Computed properties of Ag2GeS2Te (Imm2)

The starting structure is a calculated one, made by putting other elements into a structure from the Materials Project or the Crystallography Open Database and relaxing it with the learned potential PET-OMat.

Structure relaxed by HSE06 in our DFT code. Relaxed separately: r2SCAN (our DFT code) and the machine-learned potential SevenNet-0.

Computing times, on virtual CPUs of a shared AMD EPYC server
Method | k-points | One run
HSE06 (our DFT code) | 7×7×7 | 84 s on 6 CPUs
HSE06 (VASP) | 4×4×4 | not given
r2SCAN (our DFT code) | 7×7×7 | 92 s on 1 CPU
r2SCAN+SOC (our DFT code) | 7×7×7 | 1.7 min on 2 CPUs
HISS (our DFT code) | 4×4×4 | 2.3 min on 1 CPU
SevenNet-0 | n/a | under 1 s on 1 CPU
One run is the wall time to compute the 6-atom cell from scratch, at fixed geometry with those k-points, plus any analysis of its bands, orbitals and charges, which differs between methods. Semilocal runs correct the energies, forces and stresses of HSE06 (VASP) and HISS (our DFT code) for a coarse k-mesh, and a single run's time leaves them out.

Spin-orbit coupling is left out of the properties listed below, though the crystal holds Te. The formation energy's elemental references include the S8 molecule.

{"space_group": "Imm2 (No. 44)", "abc_angstrom": [4.136, 12.065, 6.147], "angles": [90, 90, 90], "sites": [["S", "4d", 0, 0.1561, 0.2632], ["Ge", "2a", 0, 0, 0.0804], ["Ag", "4d", 0, 0.3217, 0.0032], ["Te", "2b", 0, 0.5, 0.3085]]}

Property | Method and value
Band gap (eV) | HSE06 gives 1.00, r2SCAN gives 0.40
Formation energy (eV/atom) | HSE06 gives −0.260, r2SCAN gives −0.241, SevenNet-0 gives −0.199
Volume per atom (Å³) | HSE06 gives 25.56, r2SCAN gives 25.28, SevenNet-0 gives 25.96
Harmonic-mean electron mass (m_e) | r2SCAN gives 0.101
Harmonic-mean hole mass (m_e) | r2SCAN gives 0.19
Highest TO phonon at Γ (cm⁻¹) | SevenNet-0 gives 348

In HSE06 the gap is direct; the valence edge is mainly S p, Ag d and Te p. PBEsol in our DFT code disagrees on the band gap, giving 0.00 eV. The hybrid HISS in our DFT code disagrees on the band gap, giving 1.39 eV.

At 0 K, PBEsol in our DFT code finds no imaginary vibration at the zone centre, though SevenNet-0 finds almost no stiffness against one strain.